Relaxed structures: KNbO3

In KNbO3, a fraction x of the Nb atoms was replaced by Ta. Every composition used one cell of 10 atoms with 2 of these sites, and the atoms and the lattice relaxed.

KNbO3 (R-3), relaxed in optB88-vdW (CP2K):
{"group": "R-3", "cell": {"a": 5.503, "c": 17.572}, "sites": [["K", "6c", 0, 0, 0.1378], ["Nb", "6c", 0, 0, 0.3468], ["O", "18f", 0.0075, 0.4272, 0.9333]]}

K2TaNbO6 (R3), relaxed in r2SCAN (our DFT code):
{"group": "R3", "cell": {"a": 5.448, "c": 17.745}, "sites": [["K", "3a", 0, 0, 0.1392], ["K", "3a", 0, 0, 0.8618], ["Nb", "3a", 0, 0, 0.3441], ["O", "9b", 0.0065, 0.5804, 0.9347], ["O", "9b", 0.0924, 0.3407, 0.3983], ["Ta", "3a", 0, 0, 0.6561]]}

K2TaNbO6 (R3), relaxed in PBEsol (our DFT code):
{"group": "R3", "cell": {"a": 5.434, "c": 17.644}, "sites": [["K", "3a", 0, 0, 0.1373], ["K", "3a", 0, 0, 0.8617], ["Nb", "3a", 0, 0, 0.6563], ["O", "9b", 0.0077, 0.427, 0.9346], ["O", "9b", 0.0945, 0.7537, 0.3992], ["Ta", "3a", 0, 0, 0.3436]]}

K2TaNbO6 (R3), relaxed in optB88-vdW (CP2K):
{"group": "R3", "cell": {"a": 5.471, "c": 17.649}, "sites": [["K", "3a", 0, 0, 0.1392], ["K", "3a", 0, 0, 0.8623], ["Nb", "3a", 0, 0, 0.3449], ["O", "9b", 0.0047, 0.5812, 0.934], ["O", "9b", 0.0899, 0.3429, 0.3987], ["Ta", "3a", 0, 0, 0.6554]]}

KTaO3 (R-3), relaxed in optB88-vdW (CP2K):
{"group": "R-3", "cell": {"a": 5.441, "c": 17.724}, "sites": [["K", "6c", 0, 0, 0.139], ["O", "18f", 0.0066, 0.5863, 0.9352], ["Ta", "6c", 0, 0, 0.3426]]}
